Crystal record: LuCr6Ga6 (P6/mmm)

The starting structure is that of LuMn6GaGe5 (P6mm), with Mn replaced by Cr, and Ge replaced by Ga.

Method
VASP relaxed the atoms and the lattice in PBE, with PBE PAW potentials (Cr_pv, Ga_d, Lu_3), a 520 eV cutoff, Gaussian smearing of 0.1 eV and 6×6×3 k-points along the computed cell's own vectors. The spins are collinear and spin–orbit coupling is left out, so no moment has an orbital part. An atom's moment is the part within a sphere round it, so the atoms' moments needn't add up to the cell's.

Computing times, on virtual CPUs of a shared Intel Xeon server
Method | k-points | Work | Runs | Total CPU time
PBE (VASP) | 6×6×3 | 1 cell of 13 atoms, relaxed | 6 | 6.3 h
A total includes any relaxation, mostly from another method's geometry, and further runs for band edges, spin states, other properties or references, whose cells and meshes can differ.

The PBE formation energy is against the pure elements, each relaxed by the same method, and has no fitted corrections. In a test on known compounds, such values lay typically 0.05 eV per atom from measured enthalpies, and over 0.18 in one case of ten. It doesn't show whether the crystal is stable against other compounds.

Results
Net spin moment of the 13-atom cell: PBE gives 0.00 μB
Formation energy: PBE gives −0.097 eV/atom
Volume: PBE gives 14.69 Å³ per atom

In PBE the state given has no atom with a moment of 0.1 μB or more, and no gap or one of under 0.1 eV. Its spins started with sizes of 3 μB on Cr. The crystal was first relaxed from a start with parallel spins, and two other patterns of signs were then tried at that geometry. Both ended with much the same moments as the first. An order that wasn't tried may lie lower. The relaxation kept the symmetry of the atoms and their starting spins. Any distortions of under 0.02 Å were then averaged out. The crystal started in the space group P6mm and ended in P6/mmm.

Structure
The crystal is hexagonal, P6/mmm (No. 191), with a = 5.042 Å, c = 8.675 Å. These and the sites are of the conventional cell, and the computed one has 13 atoms.

Element | Site | Position | Spin moment in PBE (μB)
Cr | 6i | 0, 1/2, 0.2486 | 0.00
Ga | 2e | 0, 0, 0.3166 | 0.00
Ga | 2c | 1/3, 2/3, 0 | 0.00
Ga | 2d | 1/3, 2/3, 1/2 | 0.00
Lu | 1a | 0, 0, 0 | 0.00